Relaxed structures: Al4Ga3P5As2

In Al4Ga3P5As2, every P atom was replaced by N or Sb. Each began in the structure of Al4Ga3P5As2, and the atoms and the lattice relaxed within its symmetry.

Al4Ga3N5As2 (R3m), unstable to distortion according to a learned potential, relaxed in PW91 (SIESTA):
{"group": "R3m", "cell": {"a": 3.152, "c": 68.566}, "sites": [["Al", "3a", 0, 0, 0.282], ["Al", "3a", 0, 0, 0.5783], ["Al", "3a", 0, 0, 0.8746], ["Al", "3a", 0, 0, 0.9857], ["As", "3a", 0, 0, 0.4767], ["As", "3a", 0, 0, 0.7275], ["Ga", "3a", 0, 0, 0.1699], ["Ga", "3a", 0, 0, 0.4341], ["Ga", "3a", 0, 0, 0.6907], ["N", "3a", 0, 0, 0.0133], ["N", "3a", 0, 0, 0.1991], ["N", "3a", 0, 0, 0.3098], ["N", "3a", 0, 0, 0.606], ["N", "3a", 0, 0, 0.9023]]}

Al4Ga3Sb5As2 (R3m), relaxed in PW91 (SIESTA):
{"group": "R3m", "cell": {"a": 4.33, "c": 74.081}, "sites": [["Al", "3a", 0, 0, 0.1451], ["Al", "3a", 0, 0, 0.4293], ["Al", "3a", 0, 0, 0.7135], ["Al", "3a", 0, 0, 0.9977], ["As", "3a", 0, 0, 0.2482], ["As", "3a", 0, 0, 0.5376], ["Ga", "3a", 0, 0, 0.2819], ["Ga", "3a", 0, 0, 0.5714], ["Ga", "3a", 0, 0, 0.8609], ["Sb", "3a", 0, 0, 0.1087], ["Sb", "3a", 0, 0, 0.3929], ["Sb", "3a", 0, 0, 0.6771], ["Sb", "3a", 0, 0, 0.8244], ["Sb", "3a", 0, 0, 0.9613]]}
